Relaxed structures: TiNbSi4

The amount of Ge in TiNbSi4 was varied, by putting it in place of one Si atom (site 4 of 4) in cells of 30, 12 and 6 atoms. In each cell the atoms and the lattice relaxed.

Ge substituting for Si (site 4 of 4) in TiNbSi4 (Amm2), 5% Ge, relaxed in PBEsol (VASP):
30
Lattice="-3.5783 -1.763 -6.8165 3.5783 1.763 -6.8165 3.5853 -7.066 0" pbc="T T T"
Ti 1.793 -3.533 -12.219
Si 1.771 -5.268 -10.267
Si -0.006 -3.521 -10.282
Si 3.592 -3.545 -10.282
Si 1.814 -1.798 -10.267
Ge 0 0 -10.281
Nb 0.007 -5.296 -8.265
Nb 3.584 -5.283 -8.252
Nb 0.001 -1.783 -8.252
Nb 3.578 -1.77 -8.265
Si 1.801 -7.065 -7.557
Si -1.786 -3.534 -7.557
Si 5.371 -3.532 -7.557
Si 1.784 -0.001 -7.557
Si 1.793 -3.533 -7.548
Si 0.008 -7.06 -5.955
Si 3.577 -0.006 -5.955
Si 0.003 -3.537 -5.937
Si 3.582 -3.529 -5.937
Si 0 0 -5.939
Ti 1.801 -5.299 -5.4
Ti 5.358 -5.299 -5.414
Ti -1.773 -1.767 -5.414
Ti 1.784 -1.767 -5.4
Si 1.824 -7.04 -3.453
Si 3.595 -5.29 -3.466
Si -0.009 -1.776 -3.466
Si 1.761 -0.026 -3.453
Si 1.793 -3.533 -3.45
Nb 0 0 -1.448

Ge substituting for Si (site 4 of 4) in TiNbSi4 (Amm2), 12.5% Ge, relaxed in PBEsol (VASP):
12
Lattice="3.5961 3.542 -0.0015 -3.5961 3.542 -0.0015 0 -1.7739 6.8232" pbc="T T T"
Si 0 1.763 0.871
Si 0 5.318 0.855
Ti -1.769 3.541 1.402
Ti 1.769 3.541 1.402
Ge 0 -0.002 3.353
Si -1.8 1.769 3.369
Si 1.8 1.769 3.369
Si 0 3.541 3.359
Nb 0 1.792 5.385
Nb 0 5.29 5.39
Si -1.806 3.54 6.084
Si 1.806 3.54 6.084

Ge substituting for Si (site 4 of 4) in TiNbSi4 (Amm2), 25% Ge, relaxed in PBEsol (VASP):
6
Lattice="0 -3.5603 0 3.6099 0 0 0 1.7801 6.8663" pbc="T T T"
Si 0 -1.78 0.849
Ti 1.805 0 1.405
Si 1.805 -1.78 3.395
Ge 0 0 3.381
Nb 0 -1.78 5.438
Si 1.805 0 6.129
